Relaxed structures: SnSiO4

In SnSiO4, one O atom in 16 (3-fold site) was replaced by N, F or Cl. All runs used one cell of 24 atoms, in which the atoms and the lattice relaxed.

Cl substituting for O (3-fold site) in SnSiO4 (Cmmm), 1 in 16, relaxed in PBEsol (Quantum ESPRESSO):
{"group": "Imm2", "cell": {"a": 6.482, "b": 11.937, "c": 6.621}, "sites": [["Cl", "2a", 0, 0, 0.2219], ["O", "2a", 0, 0, 0.7974], ["O", "2b", 0, 0.5, 0.2259], ["O", "2b", 0, 0.5, 0.7731], ["O", "4d", 0, 0.2475, 0.2197], ["O", "4d", 0, 0.2617, 0.7673], ["O", "8e", 0.1746, 0.1232, 0.5167], ["O", "8e", 0.1775, 0.3734, 0.4903], ["Si", "2a", 0, 0, 0.5464], ["Si", "2b", 0, 0.5, 0.4984], ["Si", "4d", 0, 0.2528, 0.4925], ["Sn", "4d", 0, 0.1399, 0.9693], ["Sn", "4d", 0, 0.3788, 0.0056]]}
